Relaxed structures: LiTaO3

The crystal structure of LiTaO3 was changed from R3c to Cmcm or P4/mbm. The composition was held, and the atoms and the lattice relaxed within each structure's symmetry.

LiTaO3 (Cmcm), relaxed in PBEsol (ABINIT):
{"group": "Cmcm", "cell": {"a": 6.577, "b": 7.509, "c": 5.617}, "sites": [["Li", "4b", 0, 0.5, 0], ["O", "4c", 0, 0.3161, 0.75], ["O", "8e", 0.1899, 0, 0], ["Ta", "4c", 0, 0.0787, 0.75]]}

LiTaO3 (P4/mbm), unstable to distortion according to a learned potential, relaxed in PBEsol (ABINIT):
{"group": "P4/mbm", "cell": {"a": 5.359, "c": 3.906}, "sites": [["Li", "2c", 0, 0.5, 0.5], ["O", "2b", 0, 0, 0.5], ["O", "4g", 0.1776, 0.3224, 0], ["Ta", "2a", 0, 0, 0]]}
